Relaxed structures: W3MoS6Te2

One point defect at a time was put into W3MoS6Te2: S vacancy (site 2 of 6); S vacancy (site 4 of 6); Te vacancy (next to 3 W). The perfect cell has 36 atoms. Its lattice was held, and the atoms relaxed.

W3MoS6Te2 (P3m1), relaxed in r2SCAN+D3(BJ):
{"group": "P3m1", "cell": {"a": 3.252, "c": 25.685}, "sites": [["Mo", "1c", "2/3", "1/3", 0.3884], ["S", "1b", "1/3", "2/3", 0.4467], ["S", "1b", "1/3", "2/3", 0.8033], ["S", "1c", "2/3", "1/3", 0.0654], ["S", "1c", "2/3", "1/3", 0.1846], ["S", "1c", "2/3", "1/3", 0.5652], ["S", "1c", "2/3", "1/3", 0.6845], ["Te", "1b", "1/3", "2/3", 0.3132], ["Te", "1b", "1/3", "2/3", 0.9372], ["W", "1b", "1/3", "2/3", 0.125], ["W", "1b", "1/3", "2/3", 0.6248], ["W", "1c", "2/3", "1/3", 0.8618]]}

W3MoS6Te2 (P3m1), relaxed in rVV10:
{"group": "P3m1", "cell": {"a": 3.304, "c": 25.856}, "sites": [["Mo", "1c", "2/3", "1/3", 0.6112], ["S", "1b", "1/3", "2/3", 0.1976], ["S", "1b", "1/3", "2/3", 0.5525], ["S", "1c", "2/3", "1/3", 0.315], ["S", "1c", "2/3", "1/3", 0.4352], ["S", "1c", "2/3", "1/3", 0.815], ["S", "1c", "2/3", "1/3", 0.9351], ["Te", "1b", "1/3", "2/3", 0.0623], ["Te", "1b", "1/3", "2/3", 0.6872], ["W", "1b", "1/3", "2/3", 0.3751], ["W", "1b", "1/3", "2/3", 0.875], ["W", "1c", "2/3", "1/3", 0.1386]]}

W3MoS6Te2 (P3m1), relaxed in r2SCAN+rVV10:
{"group": "P3m1", "cell": {"a": 3.256, "c": 25.841}, "sites": [["Mo", "1c", "2/3", "1/3", 0.6117], ["S", "1b", "1/3", "2/3", 0.1964], ["S", "1b", "1/3", "2/3", 0.5537], ["S", "1c", "2/3", "1/3", 0.3157], ["S", "1c", "2/3", "1/3", 0.4345], ["S", "1c", "2/3", "1/3", 0.8158], ["S", "1c", "2/3", "1/3", 0.9344], ["Te", "1b", "1/3", "2/3", 0.0632], ["Te", "1b", "1/3", "2/3", 0.6865], ["W", "1b", "1/3", "2/3", 0.3751], ["W", "1b", "1/3", "2/3", 0.8751], ["W", "1c", "2/3", "1/3", 0.1381]]}

A neutral S vacancy (site 2 of 6) in W3MoS6Te2 (P3m1), 36-atom cell, relaxed in r2SCAN+D3(BJ):
{"group": "P31m", "cell": {"a": 5.633, "c": 25.685}, "sites": [["Mo", "1a", 0, 0, 0.6109], ["Mo", "2b", "1/3", "2/3", 0.6109], ["S", "1a", 0, 0, 0.3179], ["S", "1a", 0, 0, 0.8152], ["S", "1a", 0, 0, 0.9344], ["S", "2b", "1/3", "2/3", 0.3159], ["S", "2b", "1/3", "2/3", 0.4351], ["S", "2b", "1/3", "2/3", 0.8152], ["S", "2b", "1/3", "2/3", 0.9344], ["S", "3c", 0, 0.6669, 0.197], ["S", "3c", 0, 0.6669, 0.5526], ["Te", "3c", 0, 0.6666, 0.063], ["Te", "3c", 0, 0.6666, 0.6861], ["W", "1a", 0, 0, 0.1384], ["W", "2b", "1/3", "2/3", 0.1385], ["W", "3c", 0, 0.6667, 0.8748], ["W", "3c", 0, 0.6678, 0.3758]]}

A neutral S vacancy (site 2 of 6) in W3MoS6Te2 (P3m1), 36-atom cell, relaxed in rVV10:
{"group": "P31m", "cell": {"a": 5.723, "c": 25.856}, "sites": [["Mo", "1a", 0, 0, 0.3898], ["Mo", "2b", "1/3", "2/3", 0.3898], ["S", "1a", 0, 0, 0.0651], ["S", "1a", 0, 0, 0.1853], ["S", "1a", 0, 0, 0.6823], ["S", "2b", "1/3", "2/3", 0.0651], ["S", "2b", "1/3", "2/3", 0.1853], ["S", "2b", "1/3", "2/3", 0.5643], ["S", "2b", "1/3", "2/3", 0.6845], ["S", "3c", 0, 0.3331, 0.8019], ["S", "3c", 0, 0.3331, 0.4485], ["Te", "3c", 0, 0.3333, 0.3137], ["Te", "3c", 0, 0.3334, 0.9372], ["W", "1a", 0, 0, 0.861], ["W", "2b", "1/3", "2/3", 0.8609], ["W", "3c", 0, 0.3329, 0.6241], ["W", "3c", 0, 0.3333, 0.1252]]}

A neutral S vacancy (site 2 of 6) in W3MoS6Te2 (P3m1), 36-atom cell, relaxed in r2SCAN+rVV10:
{"group": "P31m", "cell": {"a": 5.639, "c": 25.841}, "sites": [["Mo", "1a", 0, 0, 0.389], ["Mo", "2b", "1/3", "2/3", 0.389], ["S", "1a", 0, 0, 0.0658], ["S", "1a", 0, 0, 0.1845], ["S", "1a", 0, 0, 0.6819], ["S", "2b", "1/3", "2/3", 0.0658], ["S", "2b", "1/3", "2/3", 0.1845], ["S", "2b", "1/3", "2/3", 0.5653], ["S", "2b", "1/3", "2/3", 0.6839], ["S", "3c", 0, 0.3331, 0.447], ["S", "3c", 0, 0.3331, 0.8034], ["Te", "3c", 0, 0.3334, 0.3142], ["Te", "3c", 0, 0.3334, 0.9366], ["W", "1a", 0, 0, 0.8617], ["W", "2b", "1/3", "2/3", 0.8616], ["W", "3c", 0, 0.3324, 0.6243], ["W", "3c", 0, 0.3333, 0.1251]]}

A neutral S vacancy (site 4 of 6) in W3MoS6Te2 (P3m1), 36-atom cell, spin-polarized, relaxed in r2SCAN+D3(BJ):
{"group": "P31m", "cell": {"a": 5.633, "c": 25.685}, "sites": [["Mo", "1a", 0, 0, 0.6116], ["Mo", "2b", "1/3", "2/3", 0.6119], ["S", "1a", 0, 0, 0.3157], ["S", "1a", 0, 0, 0.4351], ["S", "1a", 0, 0, 0.9323], ["S", "2b", "1/3", "2/3", 0.3157], ["S", "2b", "1/3", "2/3", 0.435], ["S", "2b", "1/3", "2/3", 0.815], ["S", "2b", "1/3", "2/3", 0.9344], ["S", "3c", 0, 0.6664, 0.5536], ["S", "3c", 0, 0.6666, 0.1969], ["Te", "3c", 0, 0.6669, 0.0629], ["Te", "3c", 0, 0.6674, 0.6871], ["W", "1a", 0, 0, 0.1384], ["W", "2b", "1/3", "2/3", 0.1384], ["W", "3c", 0, 0.6667, 0.3754], ["W", "3c", 0, 0.6672, 0.8745]]}

A neutral S vacancy (site 4 of 6) in W3MoS6Te2 (P3m1), 36-atom cell, spin-polarized, relaxed in rVV10:
{"group": "P31m", "cell": {"a": 5.723, "c": 25.856}, "sites": [["Mo", "1a", 0, 0, 0.3885], ["Mo", "2b", "1/3", "2/3", 0.3883], ["S", "1a", 0, 0, 0.0675], ["S", "1a", 0, 0, 0.5644], ["S", "1a", 0, 0, 0.6847], ["S", "2b", "1/3", "2/3", 0.0653], ["S", "2b", "1/3", "2/3", 0.1857], ["S", "2b", "1/3", "2/3", 0.5644], ["S", "2b", "1/3", "2/3", 0.6847], ["S", "3c", 0, 0.3334, 0.8025], ["S", "3c", 0, 0.3336, 0.4469], ["Te", "3c", 0, 0.3326, 0.3122], ["Te", "3c", 0, 0.3331, 0.9378], ["W", "1a", 0, 0, 0.8614], ["W", "2b", "1/3", "2/3", 0.8614], ["W", "3c", 0, 0.3333, 0.1257], ["W", "3c", 0, 0.3333, 0.6245]]}

A neutral S vacancy (site 4 of 6) in W3MoS6Te2 (P3m1), 36-atom cell, spin-polarized, relaxed in r2SCAN+rVV10:
{"group": "P31m", "cell": {"a": 5.639, "c": 25.841}, "sites": [["Mo", "1a", 0, 0, 0.3882], ["Mo", "2b", "1/3", "2/3", 0.388], ["S", "1a", 0, 0, 0.0679], ["S", "1a", 0, 0, 0.5653], ["S", "1a", 0, 0, 0.684], ["S", "2b", "1/3", "2/3", 0.0658], ["S", "2b", "1/3", "2/3", 0.1846], ["S", "2b", "1/3", "2/3", 0.5653], ["S", "2b", "1/3", "2/3", 0.684], ["S", "3c", 0, 0.3334, 0.8036], ["S", "3c", 0, 0.3336, 0.446], ["Te", "3c", 0, 0.3327, 0.3132], ["Te", "3c", 0, 0.3331, 0.9368], ["W", "1a", 0, 0, 0.8617], ["W", "2b", "1/3", "2/3", 0.8618], ["W", "3c", 0, 0.3329, 0.1254], ["W", "3c", 0, 0.3333, 0.6246]]}

A neutral Te vacancy (next to 3 W) in W3MoS6Te2 (P3m1), 36-atom cell, relaxed in r2SCAN+D3(BJ):
{"group": "P31m", "cell": {"a": 5.633, "c": 25.685}, "sites": [["Mo", "3c", 0, 0.3333, 0.6117], ["S", "1a", 0, 0, 0.1989], ["S", "1a", 0, 0, 0.5535], ["S", "2b", "1/3", "2/3", 0.1945], ["S", "2b", "1/3", "2/3", 0.5535], ["S", "3c", 0, 0.3327, 0.9348], ["S", "3c", 0, 0.3333, 0.4352], ["S", "3c", 0, 0.3335, 0.8156], ["S", "3c", 0, 0.3335, 0.3159], ["Te", "1a", 0, 0, 0.6869], ["Te", "2b", "1/3", "2/3", 0.0625], ["Te", "2b", "1/3", "2/3", 0.6869], ["W", "1a", 0, 0, 0.3755], ["W", "1a", 0, 0, 0.8751], ["W", "2b", "1/3", "2/3", 0.3755], ["W", "2b", "1/3", "2/3", 0.8753], ["W", "3c", 0, 0.3143, 0.1373]]}

A neutral Te vacancy (next to 3 W) in W3MoS6Te2 (P3m1), 36-atom cell, relaxed in rVV10:
{"group": "P31m", "cell": {"a": 5.723, "c": 25.856}, "sites": [["Mo", "3c", 0, 0.6667, 0.3886], ["S", "1a", 0, 0, 0.4472], ["S", "1a", 0, 0, 0.8004], ["S", "2b", "1/3", "2/3", 0.4472], ["S", "2b", "1/3", "2/3", 0.8053], ["S", "3c", 0, 0.6665, 0.6849], ["S", "3c", 0, 0.6665, 0.1844], ["S", "3c", 0, 0.6667, 0.5647], ["S", "3c", 0, 0.6673, 0.0642], ["Te", "1a", 0, 0, 0.3125], ["Te", "2b", "1/3", "2/3", 0.3125], ["Te", "2b", "1/3", "2/3", 0.9384], ["W", "1a", 0, 0, 0.1244], ["W", "1a", 0, 0, 0.6248], ["W", "2b", "1/3", "2/3", 0.1242], ["W", "2b", "1/3", "2/3", 0.6248], ["W", "3c", 0, 0.6866, 0.8627]]}

A neutral Te vacancy (next to 3 W) in W3MoS6Te2 (P3m1), 36-atom cell, relaxed in r2SCAN+rVV10:
{"group": "P31m", "cell": {"a": 5.639, "c": 25.841}, "sites": [["Mo", "3c", 0, 0.6667, 0.3881], ["S", "1a", 0, 0, 0.4461], ["S", "1a", 0, 0, 0.8015], ["S", "2b", "1/3", "2/3", 0.4461], ["S", "2b", "1/3", "2/3", 0.8059], ["S", "3c", 0, 0.6665, 0.184], ["S", "3c", 0, 0.6665, 0.684], ["S", "3c", 0, 0.6667, 0.5653], ["S", "3c", 0, 0.6673, 0.0654], ["Te", "1a", 0, 0, 0.3133], ["Te", "2b", "1/3", "2/3", 0.3133], ["Te", "2b", "1/3", "2/3", 0.9371], ["W", "1a", 0, 0, 0.1248], ["W", "1a", 0, 0, 0.6247], ["W", "2b", "1/3", "2/3", 0.1246], ["W", "2b", "1/3", "2/3", 0.6246], ["W", "3c", 0, 0.6857, 0.8627]]}
